Trigonal Hg4Mg8Te7SSe4 from first principles

Hg4Mg8Te7SSe4 was derived from HgZn2S2Se (P3m1; itself made from ZnS by substitution) by replacing Zn by Mg, then replacing 87.5% of the S by Te in an ordered pattern.

Method
Structure relaxed by PBEsol in the program Quantum ESPRESSO. Also run on that structure: the hybrid HSE06 (VASP). Relaxed separately: the machine-learned potential MACE-MPA-0.

Computing times, on virtual CPUs of a shared Intel Xeon server
Method | k-points | One run
PBEsol (Quantum ESPRESSO) | 3×3×2 | 3.8 min on 8 CPUs
r2SCAN (VASP) | 3×3×2 | not given
HSE06 (VASP) | 2×2×1 | not given
MACE-MPA-0 | n/a | under 1 s on 1 CPU
One run is the wall time to compute the 24-atom cell from scratch, at fixed geometry with those k-points, plus any analysis of its bands, orbitals and charges, which differs between methods.

Spin-orbit coupling is left out of the properties listed below, though the crystal holds Hg and Te. The formation energy's elemental references include the S8 molecule.

Structure
Trigonal, P3m1 (No. 156), with a = 8.874 Å, c = 10.769 Å
Te 3d (0.1628, 0.3256, 0.2524), 1c (2/3, 1/3, 0.2369), 3d (0.5016, 0.0032, 0.5909)
S 1a (0, 0, 0.5927)
Mg 3d (0.5007, 0.0014, 0.3336), 1a (0, 0, 0.3622), 3d (0.3069, 0.1535, 0.6694), 1b (1/3, 2/3, 0.6804)
Se 3d (0.3285, 0.1642, 0.9071), 1b (1/3, 2/3, 0.9194)
Hg 3d (0.1651, 0.3302, 0.9914), 1c (2/3, 1/3, 0.9739)

Hg has 3 Se at 2.69 to 2.70 and 1 Te at 2.81 to 2.83 Å.

Stability
At 0 K, MACE-MPA-0 finds no imaginary vibration at the zone centre.

Properties
Property | PBEsol | HSE06 | MACE-MPA-0
Band gap (eV) | 0.26 | 1.18 | n/a
Formation energy (eV/atom) | −0.665 | n/a | −0.729
Volume per atom (Å³) | 30.60 | n/a | 32.44
Bulk modulus (GPa) | n/a | n/a | 36

The PBEsol gap is so narrow that the bands may be crossed or inverted.